Relaxed structures: K2TaCl6

In K2TaCl6, every Cl atom was replaced by Br or I. Each began in the structure of K2TaCl6, and the atoms and the lattice relaxed within its symmetry.

K2TaBr6 (Fm-3m), unstable to distortion according to a learned potential, relaxed in LDA (SIESTA):
{"group": "Fm-3m", "cell": {"a": 10.025}, "sites": [["Br", "24e", 0, 0, 0.2513], ["K", "8c", 0.25, 0.25, 0.25], ["Ta", "4a", 0, 0, 0]]}

K2TaI6 (Fm-3m), unstable to distortion according to a learned potential, relaxed in PBEsol (GPAW):
{"group": "Fm-3m", "cell": {"a": 11.176}, "sites": [["I", "24e", 0, 0, 0.2475], ["K", "8c", 0.25, 0.25, 0.25], ["Ta", "4a", 0, 0, 0]]}

K2TaI6 (Fm-3m), unstable to distortion according to a learned potential, relaxed in LDA (VASP):
{"group": "Fm-3m", "cell": {"a": 10.95}, "sites": [["I", "24e", 0, 0, 0.2505], ["K", "8c", 0.25, 0.25, 0.25], ["Ta", "4a", 0, 0, 0]]}

K2TaBr6 (Fm-3m), held on the lattice of K2TaCl6, relaxed in r2SCAN (VASP):
{"group": "Fm-3m", "cell": {"a": 9.87}, "sites": [["Br", "24e", 0, 0, 0.2548], ["K", "8c", 0.25, 0.25, 0.25], ["Ta", "4a", 0, 0, 0]]}

K2TaBr6 (Fm-3m), held on the lattice of K2TaCl6, relaxed in PBEsol (GPAW):
{"group": "Fm-3m", "cell": {"a": 9.746}, "sites": [["Br", "24e", 0, 0, 0.257], ["K", "8c", 0.25, 0.25, 0.25], ["Ta", "4a", 0, 0, 0]]}

K2TaBr6 (Fm-3m), held on the lattice of K2TaCl6, relaxed in LDA (SIESTA):
{"group": "Fm-3m", "cell": {"a": 9.461}, "sites": [["Br", "24e", 0, 0, 0.2602], ["K", "8c", 0.25, 0.25, 0.25], ["Ta", "4a", 0, 0, 0]]}
